Relaxed structures: CdSnAs2

Biaxial strain was applied to CdSnAs2 in the (001) plane. Positive strain is tensile. The atoms and the rest of the lattice relaxed, so that the only stress is the imposed one.

CdSnAs2 (Ama2), -1.5% biaxial strain in the (001) plane, relaxed in r2SCAN (VASP):
{"group": "Ama2", "cell": {"a": 8.557, "b": 8.537, "c": 12.352}, "sites": [["As", "4b", 0.25, 0.0004, 0.628], ["As", "4b", 0.25, 0.4992, 0.6225], ["As", "8c", 0.0032, 0.2432, 0.8758], ["Cd", "4a", 0, 0, 0.0081], ["Cd", "4b", 0.25, 0.234, 0.2531], ["Sn", "4a", 0, 0, 0.4931], ["Sn", "4b", 0.25, 0.2658, 0.7493]]}

CdSnAs2 (Ama2), -1.5% biaxial strain in the (001) plane, relaxed in PBEsol (VASP):
{"group": "Ama2", "cell": {"a": 8.514, "b": 8.484, "c": 12.326}, "sites": [["As", "4b", 0.25, 0.001, 0.122], ["As", "4b", 0.25, 0.4984, 0.1287], ["As", "8c", 0.0017, 0.2414, 0.8756], ["Cd", "4a", 0, 0, 0.0078], ["Cd", "4b", 0.25, 0.2346, 0.2533], ["Sn", "4a", 0, 0, 0.4935], ["Sn", "4b", 0.25, 0.2647, 0.7492]]}

CdSnAs2 (Ama2), -0.75% biaxial strain in the (001) plane, relaxed in r2SCAN (VASP):
{"group": "Ama2", "cell": {"a": 8.623, "b": 8.602, "c": 12.241}, "sites": [["As", "4b", 0.25, 0.0009, 0.6287], ["As", "4b", 0.25, 0.4989, 0.6217], ["As", "8c", 0.0033, 0.244, 0.8759], ["Cd", "4a", 0, 0, 0.0079], ["Cd", "4b", 0.25, 0.2335, 0.2529], ["Sn", "4a", 0, 0, 0.4935], ["Sn", "4b", 0.25, 0.2663, 0.7493]]}

CdSnAs2 (Ama2), -0.75% biaxial strain in the (001) plane, relaxed in PBEsol (VASP):
{"group": "Ama2", "cell": {"a": 8.578, "b": 8.548, "c": 12.212}, "sites": [["As", "4b", 0.25, 0.0004, 0.1212], ["As", "4b", 0.25, 0.4988, 0.1294], ["As", "8c", 0.0018, 0.2423, 0.8757], ["Cd", "4a", 0, 0, 0.0076], ["Cd", "4b", 0.25, 0.2339, 0.2531], ["Sn", "4a", 0, 0, 0.4939], ["Sn", "4b", 0.25, 0.2652, 0.7493]]}

CdSnAs2 (Ama2), +0.75% biaxial strain in the (001) plane, relaxed in r2SCAN (VASP):
{"group": "Ama2", "cell": {"a": 8.753, "b": 8.732, "c": 12.019}, "sites": [["As", "4b", 0.25, 0.0018, 0.63], ["As", "4b", 0.25, 0.4983, 0.6202], ["As", "8c", 0.0037, 0.2456, 0.8759], ["Cd", "4a", 0, 0, 0.0077], ["Cd", "4b", 0.25, 0.2327, 0.2527], ["Sn", "4a", 0, 0, 0.494], ["Sn", "4b", 0.25, 0.267, 0.7493]]}

CdSnAs2 (Ama2), +0.75% biaxial strain in the (001) plane, relaxed in PBEsol (VASP):
{"group": "Ama2", "cell": {"a": 8.708, "b": 8.678, "c": 11.98}, "sites": [["As", "4b", 0.25, 0.4997, 0.1308], ["As", "4b", 0.25, 0.4999, 0.6196], ["As", "8c", 0.0021, 0.2439, 0.8757], ["Cd", "4a", 0, 0, 0.0073], ["Cd", "4b", 0.25, 0.2332, 0.2528], ["Sn", "4a", 0, 0, 0.4946], ["Sn", "4b", 0.25, 0.2661, 0.7493]]}

CdSnAs2 (Ama2), +1.5% biaxial strain in the (001) plane, relaxed in r2SCAN (VASP):
{"group": "Ama2", "cell": {"a": 8.818, "b": 8.797, "c": 11.906}, "sites": [["As", "4b", 0.25, 0.0022, 0.6306], ["As", "4b", 0.25, 0.498, 0.6195], ["As", "8c", 0.0039, 0.2464, 0.8759], ["Cd", "4a", 0, 0, 0.0077], ["Cd", "4b", 0.25, 0.2323, 0.2526], ["Sn", "4a", 0, 0, 0.4942], ["Sn", "4b", 0.25, 0.2671, 0.7493]]}

CdSnAs2 (Ama2), +1.5% biaxial strain in the (001) plane, relaxed in PBEsol (VASP):
{"group": "Ama2", "cell": {"a": 8.773, "b": 8.742, "c": 11.86}, "sites": [["As", "4b", 0.25, 0.0001, 0.6314], ["As", "4b", 0.25, 0.4995, 0.6187], ["As", "8c", 0.0023, 0.2447, 0.8757], ["Cd", "4a", 0, 0, 0.0072], ["Cd", "4b", 0.25, 0.2328, 0.2527], ["Sn", "4a", 0, 0, 0.495], ["Sn", "4b", 0.25, 0.2663, 0.7492]]}

CdSnAs2 (Ama2), +1.5% biaxial strain in the (001) plane, other dimensions held, relaxed in r2SCAN (VASP):
{"group": "Ama2", "cell": {"a": 8.818, "b": 8.797, "c": 12.131}, "sites": [["As", "4b", 0.25, 0.0018, 0.6294], ["As", "4b", 0.25, 0.4976, 0.6206], ["As", "8c", 0.0039, 0.2458, 0.8759], ["Cd", "4a", 0, 0, 0.0082], ["Cd", "4b", 0.25, 0.2318, 0.2528], ["Sn", "4a", 0, 0, 0.4936], ["Sn", "4b", 0.25, 0.2666, 0.7493]]}

CdSnAs2 (Ama2), +1.5% biaxial strain in the (001) plane, other dimensions held, relaxed in PBEsol (VASP):
{"group": "Ama2", "cell": {"a": 8.773, "b": 8.742, "c": 12.097}, "sites": [["As", "4b", 0.25, 0.4992, 0.6201], ["As", "4b", 0.25, 0.4998, 0.1301], ["As", "8c", 0.0023, 0.2441, 0.8757], ["Cd", "4a", 0, 0, 0.0077], ["Cd", "4b", 0.25, 0.2326, 0.2528], ["Sn", "4a", 0, 0, 0.4943], ["Sn", "4b", 0.25, 0.2655, 0.7493]]}
